Relaxed structures: ZnNi2O4

In ZnNi2O4, every Zn atom was replaced by Mg or Cd. Each began in the structure of ZnNi2O4, and the atoms and the lattice relaxed within its symmetry.

MgNi2O4 (Fd-3m), spin-polarized, unstable to distortion according to a learned potential, relaxed in PBEsol (VASP):
{"group": "Fd-3m", "origin": 2, "cell": {"a": 8.188}, "sites": [["Mg", "8a", 0.125, 0.125, 0.125], ["Ni", "16d", 0, 0, 0.5], ["O", "32e", 0.0139, 0.0139, 0.7361]]}

CdNi2O4 (Fd-3m), held on the lattice of ZnNi2O4, spin-polarized, relaxed in PBEsol (VASP):
{"group": "Fd-3m", "origin": 2, "cell": {"a": 8.159}, "sites": [["Cd", "8b", 0.125, 0.125, 0.625], ["Ni", "16c", 0, 0, 0], ["O", "32e", 0.0201, 0.0201, 0.2299]]}
